Cubic Be4SeO7 from first principles

This crystal was derived from Be4TeO7 (F-43m) by replacing Te by Se.

Method
We optimised the atoms and lattice with plane-wave r2SCAN in VASP, keeping the symmetry. We then ran G0W0@HSE06 (VASP) on the result. For comparison we relaxed it with PBEsol (VASP).

Computing times, on virtual CPUs of a shared AMD EPYC server
Method | k-points | One run
r2SCAN (VASP) | 6×6×6 | not given
PBEsol (VASP) | 6×6×6 | not given
r2SCAN+D3(BJ) (GPAW) | 6×6×6 | 5.1 min on 2 CPUs
B1WC (VASP) | 3×3×3 | not given
HSE06 (VASP) | 3×3×3 | not given
G0W0@HSE06 (VASP) | 3×3×3 | not given
QSGW (VASP) | 2×2×2 | not given
G0W0+BSE (VASP) | 8×8×8 | not given
One run is the wall time to compute the 12-atom cell from scratch, at fixed geometry with those k-points, plus any analysis of its bands, orbitals and charges, which differs between methods. The time of a method with +BSE in its name includes its semilocal bands and screening, but not the run whose gap it borrows.

The G0W0@HSE06 gap is rough, as its basis and k-mesh aren't fully converged.

Structure
The crystal is cubic (F-43m). Its primitive cell in fractional coordinates:
a, b, c = 5.235, 5.235, 5.235 Å; α, β, γ = 60°, 60°, 60°
Be 0.6286 0.1141 0.6286
Be 0.6286 0.6286 0.1141
Be 0.6286 0.6286 0.6286
Be 0.1141 0.6286 0.6286
O 0.75 0.75 0.75
O 0.755 0.245 0.245
O 0.755 0.755 0.245
O 0.245 0.755 0.755
O 0.245 0.245 0.755
O 0.245 0.755 0.245
O 0.755 0.245 0.755
Se 0 0 0

Properties
Property | Method and value
Band gap (eV) | r2SCAN gives 0.72, G0W0@HSE06 gives 3.34, PBEsol gives 0.00
Formation energy (eV/atom) | r2SCAN gives −2.141, PBEsol gives −2.042
Volume per atom (Å³) | r2SCAN gives 8.45, PBEsol gives 8.52
Bulk modulus (GPa) | PBEsol gives 190
Harmonic-mean electron mass (m_e) | r2SCAN gives 0.292
Shear modulus (GPa) | PBEsol gives 120

In r2SCAN the gap is direct; the valence edge is mainly O p; the conduction edge is mainly Se s and O p. QSGW tends to overestimate gaps. The self-consistent QSGW in the program VASP gives a band gap of 3.85 eV. Excitons were added by the Bethe-Salpeter equation (G0W0+BSE, in VASP), on r2SCAN bands moved rigidly to the gap of G0W0@HSE06. In tests, such excitons' binding energies lay 10 to 90% above those of published calculations. The ions are held still. In a polar crystal their screening weakens the real binding, at times severalfold if it is well under 1 eV. The equation's k-mesh and limited bands can put its refractive index 5% off, or 10% near the absorption edge. Too narrow a borrowed gap puts the excitons too low by as much, and an index too high. In G0W0+BSE, the lowest direct exciton's binding energy is 0.46 eV and the mean refractive index at 589 nm is 1.79. The binding energy counts from the smallest direct gap, and that exciton is dark or weak.

Stability
At 0 K, r2SCAN finds no imaginary vibration at the zone centre.